Relaxed structures: BaPbZr2O6

In BaPbZr2O6, every Ba atom was replaced by Ca, Sr or Sn. Each began in the structure of BaPbZr2O6, and the atoms and the lattice relaxed within its symmetry.

SrPbZr2O6 (Pmm2), held on the lattice of BaPbZr2O6, relaxed in PBE (VASP):
{"group": "Pmm2", "cell": {"a": 4.217, "b": 8.425, "c": 4.256}, "sites": [["O", "1c", 0.5, 0, 0.5183], ["O", "1d", 0.5, 0.5, 0.49], ["O", "2g", 0, 0.249, 0.5051], ["O", "2h", 0.5, 0.2697, 0.9769], ["Pb", "1a", 0, 0, 0.8454], ["Sr", "1b", 0, 0.5, 0.9086], ["Zr", "2h", 0.5, 0.2539, 0.4466]]}
